Relaxed structures: ScGe2NbO6

Biaxial strain was applied to ScGe2NbO6 in the (001) plane. Positive strain is tensile. Indices refer to the conventional cell of the ordered crystal (Amm2). The atoms and the rest of the lattice relaxed, so that the only stress is the imposed one.

ScGe2NbO6 (Amm2), -1% biaxial strain in the (001) plane, relaxed in PBE (VASP):
{"group": "Amm2", "cell": {"a": 7.847, "b": 5.824, "c": 6.089}, "sites": [["Ge", "4c", 0.2962, 0, 0.9013], ["Nb", "2a", 0, 0, 0.498], ["O", "4c", 0.2453, 0, 0.5895], ["O", "4d", 0, 0.2435, 0.3099], ["O", "4e", 0.5, 0.2142, 0.8093], ["Sc", "2b", 0.5, 0, 0.4958]]}

ScGe2NbO6 (Amm2), -2% biaxial strain in the (001) plane, relaxed in PBE (VASP):
{"group": "Amm2", "cell": {"a": 7.767, "b": 5.765, "c": 6.165}, "sites": [["Ge", "4c", 0.2945, 0, 0.9], ["Nb", "2a", 0, 0, 0.497], ["O", "4c", 0.2449, 0, 0.5909], ["O", "4d", 0, 0.2451, 0.3103], ["O", "4e", 0.5, 0.2162, 0.8086], ["Sc", "2b", 0.5, 0, 0.4974]]}

ScGe2NbO6 (Amm2), -3% biaxial strain in the (001) plane, relaxed in PBE (VASP):
{"group": "Amm2", "cell": {"a": 7.688, "b": 5.706, "c": 6.244}, "sites": [["Ge", "4c", 0.2928, 0, 0.8987], ["Nb", "2a", 0, 0, 0.4961], ["O", "4c", 0.2445, 0, 0.5924], ["O", "4d", 0, 0.2465, 0.3106], ["O", "4e", 0.5, 0.2183, 0.8077], ["Sc", "2b", 0.5, 0, 0.4988]]}

ScGe2NbO6 (Amm2), -3% biaxial strain in the (001) plane, other dimensions held, relaxed in PBE (VASP):
{"group": "Amm2", "cell": {"a": 7.688, "b": 5.706, "c": 6.019}, "sites": [["Ge", "4c", 0.2926, 0, 0.9074], ["Nb", "2a", 0, 0, 0.4955], ["O", "4c", 0.2446, 0, 0.5907], ["O", "4d", 0, 0.2485, 0.3037], ["O", "4e", 0.5, 0.2152, 0.8085], ["Sc", "2b", 0.5, 0, 0.4978]]}
